Computed properties of AgInClBr (P4/mmm)

This crystal was built from AgTlClBr (P4/mmm; itself made from TlBr by substitution) by replacing Tl by In.

GPAW relaxed the cell in PBE, with GPAW's PBE PAW data sets, plane waves to 550 eV, Gaussian smearing of 0.1 eV. A copy was also relaxed with the machine-learned potential PET-MAD-S 1.6.

Computing times, on virtual CPUs of a shared server
Method | k-points | One run
PBE (GPAW) | 8×8×6 | 3.2 min on 2 CPUs
LAK (VASP) | 8×8×6 | not given
PET-MAD-S 1.6 | n/a | under 1 s on 1 CPU
One run is the wall time to compute the 4-atom cell from scratch, at fixed geometry with those k-points, plus any analysis of its bands, orbitals and charges, which differs between methods.

A machine-learned potential finds that this structure, once disturbed, distorts and gains at least 110 meV per atom. The density of states is a broadened average over interpolated bands, and can be 20% or more from the value at the Fermi level itself. The formation energy's elemental references include the Br2 molecule.

data_AgInClBr
_symmetry_space_group_name_H-M 'P4/mmm'
_symmetry_Int_Tables_number 123
_cell_length_a 4.488
_cell_length_b 4.488
_cell_length_c 5.902
_cell_angle_alpha 90
_cell_angle_beta 90
_cell_angle_gamma 90
loop_
_atom_site_label
_atom_site_fract_x
_atom_site_fract_y
_atom_site_fract_z
Cl1 0.5 0.5 0
Br1 0 0 0.5
Ag1 0 0 0
In1 0.5 0.5 0.5

Property | PBE | PET-MAD-S 1.6
Formation energy (eV/atom) | −0.493 | −0.601
Volume per atom (Å³) | 29.72 | 28.16
Bulk modulus (GPa) | n/a | 28
Density of states at E_F (states/eV per atom) | 0.09 | n/a
Highest phonon at Γ (cm⁻¹) | n/a | 129

It has no band gap in PBE. Local-orbital LDA in the program SIESTA disagrees on the volume per atom, giving 25.67 Å³.

At 0 K, local-orbital LDA in the program SIESTA finds it unstable, with imaginary vibration at the zone centre (down to 69i cm⁻¹).